Crystal record: Fe5S6 (P-31c)

Fe5S6 was built from Cr5S6 (P-31c) by replacing Cr by Mn, then replacing Mn by Fe.

How was it computed?
We optimised the atoms and lattice with plane-wave PBEsol in GPAW, keeping the symmetry. For comparison we relaxed it with the machine-learned potential PET-OMat-S.

Computing times, on virtual CPUs of a shared Intel Xeon server
Method | k-points | One run
PBEsol (GPAW) | 7×7×3 | 2.6 min on 8 CPUs
r2SCAN (VASP) | 7×7×3 | not given
HSE06 (VASP) | 4×4×2 | not given
PET-OMat-S | n/a | under 1 s on 1 CPU
PBEsol+DMFT (w2dynamics) | 8×8×4 | not given
One run is the wall time to compute the 22-atom cell from scratch, at fixed geometry with those k-points, plus any analysis of its bands, orbitals and charges, which differs between methods. DMFT's k-points and times are for primitive cells, which can have fewer atoms, and one run covers its bands and all the iterations of its loop.

A machine-learned potential finds that this structure, once disturbed, distorts and gains at least 12 meV per atom. The properties listed below are for a state with no moment on Fe. The formation energy's elemental references include the S8 molecule. The density of states is a broadened average over interpolated bands, and can be 20% or more from the value at the Fermi level itself.

Where are the atoms?
The crystal is trigonal (P-31c). Its primitive cell in POSCAR format:
Fe5S6
1.0
5.7108 0 0
-2.8554 4.9457 0
0 0 9.8577
S Fe
12 10
Direct
0.005 0.3362 0.1233
0.995 0.6638 0.8767
0.6638 0.6688 0.1233
0.3362 0.3312 0.8767
0.3312 0.995 0.1233
0.6688 0.005 0.8767
0.6638 0.995 0.3767
0.3362 0.005 0.6233
0.3312 0.3362 0.3767
0.6688 0.6638 0.6233
0.005 0.6688 0.3767
0.995 0.3312 0.6233
0 0 0.25
0 0 0.75
0 0 0
0 0 0.5
0.3333 0.6667 0.25
0.6667 0.3333 0.75
0.3333 0.6667 0.9829
0.6667 0.3333 0.0171
0.3333 0.6667 0.5171
0.6667 0.3333 0.4829

What does the calculation predict?
Property | PBEsol | PET-OMat-S
Formation energy (eV/atom) | −0.496 | −0.352
Volume per atom (Å³) | 12.66 | 13.24
Bulk modulus (GPa) | n/a | 97
Density of states within 0.4 eV of E_F (states/eV per atom) | 1.01 | n/a

It has no band gap in PBEsol, and the states at the Fermi level are mainly Fe d. r2SCAN in the program VASP disagrees on the density of states within 0.4 eV of E_F, giving 0.74 states/eV per atom. Dynamical mean-field theory (PBEsol+DMFT in w2dynamics; U = 6.6 eV and J = 0.82 eV on Fe d; a static U of 3 eV on S p) describes the paramagnet at 600 K. Such results depend on U and J, and some true Mott insulators stay metals. The paramagnet is a Fermi liquid. It has a mass enhancement of 1.6 and no large unscreened d moment.

What is known of its stability?
At 0 K, PET-OMat-S finds a vibration that is very soft or unstable.